Relaxed structures: MnCl2

In MnCl2, every Mn atom was replaced by Fe or Zn. Each began in the structure of MnCl2, and the atoms and the lattice relaxed within its symmetry.

ZnCl2 (C2/m), relaxed in rev-vdW-DF2 (VASP):
{"group": "C2/m", "cell": {"a": 6.169, "b": 3.562, "c": 6.157, "beta": 109.67}, "sites": [["Cl", "4i", 0.2464, 0.5, 0.2369], ["Zn", "2a", 0, 0, 0]]}

FeCl2 (C2/m), held on the lattice of MnCl2, spin-polarized, relaxed in rev-vdW-DF2 (VASP):
{"group": "C2/m", "cell": {"a": 6.306, "b": 3.649, "c": 6.172, "beta": 109.96}, "sites": [["Cl", "4i", 0.2455, 0.5, 0.2285], ["Fe", "2a", 0, 0, 0]]}
